Relaxed structures: ZnTa2O6

Biaxial strain was applied to ZnTa2O6 in the (001) plane. Positive strain is tensile. The atoms and the rest of the lattice relaxed, so that the only stress is the imposed one.

ZnTa2O6 (C2), relaxed in r2SCAN (VASP):
{"group": "C2", "cell": {"a": 9.946, "b": 3.85, "c": 6.325, "beta": 112.19}, "sites": [["O", "4c", 0.0079, 0.0112, 0.7109], ["O", "4c", 0.1702, 0.4913, 0.0915], ["O", "4c", 0.1934, 0.5044, 0.5678], ["Ta", "4c", 0.1763, 0.0045, 0.6405], ["Zn", "2a", 0, 0.1852, 0]]}

ZnTa2O6 (C2), -2.4% biaxial strain in the (001) plane, relaxed in r2SCAN (VASP):
{"group": "C2", "cell": {"a": 9.708, "b": 3.757, "c": 6.464, "beta": 111.97}, "sites": [["O", "4c", 0.0053, 0.0119, 0.7088], ["O", "4c", 0.1664, 0.4989, 0.0899], ["O", "4c", 0.1922, 0.5086, 0.5653], ["Ta", "4c", 0.1785, 0.0083, 0.6461], ["Zn", "2a", 0, 0.1527, 0]]}

ZnTa2O6 (C2), -2.4% biaxial strain in the (001) plane, relaxed in PBEsol (VASP):
{"group": "C2", "cell": {"a": 9.7, "b": 3.757, "c": 6.428, "beta": 111.84}, "sites": [["O", "4c", 0.0037, 0.0107, 0.7084], ["O", "4c", 0.1677, 0.4974, 0.0899], ["O", "4c", 0.1917, 0.5076, 0.5642], ["Ta", "4c", 0.1773, 0.0075, 0.6441], ["Zn", "2a", 0, 0.1617, 0]]}

ZnTa2O6 (C2), -1.2% biaxial strain in the (001) plane, relaxed in r2SCAN (VASP):
{"group": "C2", "cell": {"a": 9.827, "b": 3.804, "c": 6.388, "beta": 112.01}, "sites": [["O", "4c", 0.0063, 0.0112, 0.7098], ["O", "4c", 0.1687, 0.4948, 0.0908], ["O", "4c", 0.1928, 0.5061, 0.5666], ["Ta", "4c", 0.1772, 0.006, 0.6432], ["Zn", "2a", 0, 0.1717, 0]]}

ZnTa2O6 (C2), -1.2% biaxial strain in the (001) plane, relaxed in PBEsol (VASP):
{"group": "C2", "cell": {"a": 9.819, "b": 3.803, "c": 6.356, "beta": 111.9}, "sites": [["O", "4c", 0.005, 0.0103, 0.7094], ["O", "4c", 0.1699, 0.4931, 0.091], ["O", "4c", 0.1923, 0.5054, 0.5657], ["Ta", "4c", 0.1761, 0.0054, 0.641], ["Zn", "2a", 0, 0.1795, 0]]}

ZnTa2O6 (C2), +1.2% biaxial strain in the (001) plane, relaxed in r2SCAN (VASP):
{"group": "C2", "cell": {"a": 10.066, "b": 3.896, "c": 6.267, "beta": 112.4}, "sites": [["O", "4c", 0.0097, 0.0113, 0.7122], ["O", "4c", 0.1714, 0.488, 0.0921], ["O", "4c", 0.194, 0.5026, 0.5687], ["Ta", "4c", 0.1756, 0.0031, 0.6382], ["Zn", "2a", 0, 0.1979, 0]]}

ZnTa2O6 (C2), +1.2% biaxial strain in the (001) plane, relaxed in PBEsol (VASP):
{"group": "C2", "cell": {"a": 10.058, "b": 3.895, "c": 6.239, "beta": 112.3}, "sites": [["O", "4c", 0.0086, 0.0109, 0.7119], ["O", "4c", 0.1723, 0.486, 0.0926], ["O", "4c", 0.1935, 0.5021, 0.5681], ["Ta", "4c", 0.1746, 0.0028, 0.6358], ["Zn", "2a", 0, 0.2045, 0]]}

ZnTa2O6 (C2), +2.4% biaxial strain in the (001) plane, relaxed in r2SCAN (VASP):
{"group": "C2", "cell": {"a": 10.185, "b": 3.942, "c": 6.212, "beta": 112.67}, "sites": [["O", "4c", 0.0116, 0.0117, 0.7136], ["O", "4c", 0.1723, 0.4852, 0.0923], ["O", "4c", 0.1946, 0.5011, 0.5695], ["Ta", "4c", 0.1751, 0.002, 0.6361], ["Zn", "2a", 0, 0.2081, 0]]}

ZnTa2O6 (C2), +2.4% biaxial strain in the (001) plane, relaxed in PBEsol (VASP):
{"group": "C2", "cell": {"a": 10.177, "b": 3.941, "c": 6.19, "beta": 112.62}, "sites": [["O", "4c", 0.0108, 0.0116, 0.7133], ["O", "4c", 0.1729, 0.483, 0.093], ["O", "4c", 0.1942, 0.5007, 0.569], ["Ta", "4c", 0.1743, 0.0021, 0.6336], ["Zn", "2a", 0, 0.2132, 0]]}

ZnTa2O6 (C2), +2.4% biaxial strain in the (001) plane, other dimensions held, relaxed in r2SCAN (VASP):
{"group": "C2", "cell": {"a": 10.185, "b": 3.942, "c": 6.347, "beta": 112.7}, "sites": [["O", "4c", 0.0128, 0.0153, 0.7126], ["O", "4c", 0.1723, 0.4825, 0.0996], ["O", "4c", 0.1946, 0.5021, 0.5684], ["Ta", "4c", 0.1753, 0.0035, 0.6341], ["Zn", "2a", 0, 0.2014, 0]]}

ZnTa2O6 (C2), +2.4% biaxial strain in the (001) plane, other dimensions held, relaxed in PBEsol (VASP):
{"group": "C2", "cell": {"a": 10.177, "b": 3.941, "c": 6.316, "beta": 112.55}, "sites": [["O", "4c", 0.0117, 0.0152, 0.7121], ["O", "4c", 0.1732, 0.48, 0.1005], ["O", "4c", 0.194, 0.5016, 0.5678], ["Ta", "4c", 0.1742, 0.0034, 0.6315], ["Zn", "2a", 0, 0.2078, 0]]}
